Relaxed structures: Li3P

In Li3P, every P atom was replaced by N, As or Sb. Each began in the structure of Li3P, and the atoms and the lattice relaxed within its symmetry.

Li3P (P63/mmc), relaxed in PBEsol (VASP):
{"group": "P6_3/mmc", "cell": {"a": 4.201, "c": 7.505}, "sites": [["Li", "2b", 0, 0, 0.25], ["Li", "4f", "1/3", "2/3", 0.5841], ["P", "2c", "1/3", "2/3", 0.25]]}

Li3N (P63/mmc), relaxed in PBEsol (VASP):
{"group": "P6_3/mmc", "cell": {"a": 3.524, "c": 6.27}, "sites": [["Li", "2b", 0, 0, 0.25], ["Li", "4f", "1/3", "2/3", 0.5768], ["N", "2c", "1/3", "2/3", 0.25]]}

Li3N (P63/mmc), relaxed in PBE (GPAW):
{"group": "P6_3/mmc", "cell": {"a": 3.584, "c": 6.368}, "sites": [["Li", "2b", 0, 0, 0.25], ["Li", "4f", "1/3", "2/3", 0.576], ["N", "2c", "1/3", "2/3", 0.25]]}

Li3As (P63/mmc), relaxed in PBE (GPAW):
{"group": "P6_3/mmc", "cell": {"a": 4.382, "c": 7.82}, "sites": [["As", "2c", "1/3", "2/3", 0.25], ["Li", "2b", 0, 0, 0.25], ["Li", "4f", "1/3", "2/3", 0.5846]]}

Li3Sb (P63/mmc), relaxed in PBE (GPAW):
{"group": "P6_3/mmc", "cell": {"a": 4.688, "c": 8.338}, "sites": [["Li", "2b", 0, 0, 0.25], ["Li", "4f", "1/3", "2/3", 0.5877], ["Sb", "2c", "1/3", "2/3", 0.25]]}

Li3As (P63/mmc), held on the lattice of Li3P, relaxed in PBEsol (VASP):
{"group": "P6_3/mmc", "cell": {"a": 4.201, "c": 7.505}, "sites": [["As", "2c", "1/3", "2/3", 0.25], ["Li", "2b", 0, 0, 0.25], ["Li", "4f", "1/3", "2/3", 0.5854]]}

Li3As (P63/mmc), held on the lattice of Li3P, relaxed in PBE (GPAW):
{"group": "P6_3/mmc", "cell": {"a": 4.247, "c": 7.585}, "sites": [["As", "2c", "1/3", "2/3", 0.25], ["Li", "2b", 0, 0, 0.25], ["Li", "4f", "1/3", "2/3", 0.5854]]}
